Relaxed structures: PdCu

The crystal structure of PdCu was changed from CsCl type to Pnma or CuPt type. The composition was held, and the atoms and the lattice relaxed within each structure's symmetry.

PdCu (Pm-3m), relaxed in SCAN (VASP):
{"group": "Pm-3m", "cell": {"a": 2.965}, "sites": [["Cu", "1b", 0.5, 0.5, 0.5], ["Pd", "1a", 0, 0, 0]]}

PdCu (Pnma), relaxed in r2SCAN (VASP):
{"group": "Pnma", "cell": {"a": 9.497, "b": 4.322, "c": 5.202}, "sites": [["Cu", "4c", 0.0853, 0.25, 0.7141], ["Cu", "4c", 0.1804, 0.75, 0.9761], ["Pd", "4c", 0.0679, 0.25, 0.2024], ["Pd", "4c", 0.1703, 0.75, 0.4744]]}

PdCu (Pnma), relaxed in PBEsol (VASP):
{"group": "Pnma", "cell": {"a": 9.401, "b": 4.297, "c": 5.175}, "sites": [["Cu", "4c", 0.0853, 0.25, 0.7177], ["Cu", "4c", 0.1791, 0.75, 0.9788], ["Pd", "4c", 0.0695, 0.25, 0.2068], ["Pd", "4c", 0.1699, 0.75, 0.477]]}

PdCu (R-3m), relaxed in r2SCAN (VASP):
{"group": "R-3m", "cell": {"a": 2.705, "c": 12.701}, "sites": [["Cu", "3b", 0, 0, 0.5], ["Pd", "3a", 0, 0, 0]]}

PdCu (R-3m), relaxed in PBEsol (VASP):
{"group": "R-3m", "cell": {"a": 2.68, "c": 12.655}, "sites": [["Cu", "3b", 0, 0, 0.5], ["Pd", "3a", 0, 0, 0]]}

PdCu (R-3m), relaxed in SCAN (VASP):
{"group": "R-3m", "cell": {"a": 2.69, "c": 12.631}, "sites": [["Cu", "3b", 0, 0, 0.5], ["Pd", "3a", 0, 0, 0]]}
